Relaxed structures: Ba2ZrTiO6

Hydrostatic pressure was applied to Ba2ZrTiO6. The atoms and the lattice relaxed at each pressure.

Ba2ZrTiO6 (P4/mmm), at 2 GPa, relaxed in PBEsol (Quantum ESPRESSO):
{"group": "P4/mmm", "cell": {"a": 4.084, "c": 8.099}, "sites": [["Ba", "2g", 0, 0, 0.2602], ["O", "2e", 0, 0.5, 0.5], ["O", "2f", 0, 0.5, 0], ["O", "2h", 0.5, 0.5, 0.2616], ["Ti", "1d", 0.5, 0.5, 0.5], ["Zr", "1c", 0.5, 0.5, 0]]}
